Relaxed structures: Na2PF

A uniaxial stress strained Na2PF along [0001]. Positive strain is tensile. Indices refer to the conventional cell of the ordered crystal (P3). The atoms and the rest of the lattice relaxed, so that the only stress is the imposed one.

Na2PF (P3), -1.5% uniaxial strain along [0001], relaxed in PBEsol (VASP):
{"group": "P3", "cell": {"a": 6.591, "c": 5.933}, "sites": [["F", "1a", 0, 0, 0.2804], ["F", "1a", 0, 0, 0.7933], ["F", "1c", "2/3", "1/3", 0.1472], ["Na", "3d", 0.0955, 0.7932, 0.5358], ["Na", "3d", 0.3033, 0.0789, 0.041], ["P", "1b", "1/3", "2/3", 0.216], ["P", "1b", "1/3", "2/3", 0.8657], ["P", "1c", "2/3", "1/3", 0.4669]]}

Na2PF (P3), -0.75% uniaxial strain along [0001], relaxed in PBEsol (VASP):
{"group": "P3", "cell": {"a": 6.566, "c": 5.978}, "sites": [["F", "1a", 0, 0, 0.2793], ["F", "1a", 0, 0, 0.7925], ["F", "1c", "2/3", "1/3", 0.1528], ["Na", "3d", 0.1001, 0.7969, 0.5349], ["Na", "3d", 0.304, 0.0821, 0.0397], ["P", "1b", "1/3", "2/3", 0.2141], ["P", "1b", "1/3", "2/3", 0.8666], ["P", "1c", "2/3", "1/3", 0.4706]]}

Na2PF (P3), +0.75% uniaxial strain along [0001], relaxed in PBEsol (VASP):
{"group": "P3", "cell": {"a": 6.527, "c": 6.068}, "sites": [["F", "1a", 0, 0, 0.2787], ["F", "1a", 0, 0, 0.792], ["F", "1c", "2/3", "1/3", 0.1575], ["Na", "3d", 0.1064, 0.8016, 0.5343], ["Na", "3d", 0.3041, 0.0863, 0.0393], ["P", "1b", "1/3", "2/3", 0.2113], ["P", "1b", "1/3", "2/3", 0.8689], ["P", "1c", "2/3", "1/3", 0.4707]]}

Na2PF (P3), +1.5% uniaxial strain along [0001], relaxed in PBEsol (VASP):
{"group": "P3", "cell": {"a": 6.507, "c": 6.113}, "sites": [["F", "1a", 0, 0, 0.2782], ["F", "1a", 0, 0, 0.7917], ["F", "1c", "2/3", "1/3", 0.1606], ["Na", "3d", 0.1097, 0.8041, 0.5339], ["Na", "3d", 0.3043, 0.0885, 0.0389], ["P", "1b", "1/3", "2/3", 0.2099], ["P", "1b", "1/3", "2/3", 0.8699], ["P", "1c", "2/3", "1/3", 0.4716]]}

Na2PF (P3), +1.5% uniaxial strain along [0001], other dimensions held, relaxed in PBEsol (VASP):
{"group": "P3", "cell": {"a": 6.546, "c": 6.113}, "sites": [["F", "1a", 0, 0, 0.2784], ["F", "1a", 0, 0, 0.7922], ["F", "1c", "2/3", "1/3", 0.159], ["Na", "3d", 0.1068, 0.8018, 0.534], ["Na", "3d", 0.304, 0.0857, 0.0397], ["P", "1b", "1/3", "2/3", 0.2099], ["P", "1b", "1/3", "2/3", 0.8696], ["P", "1c", "2/3", "1/3", 0.4698]]}
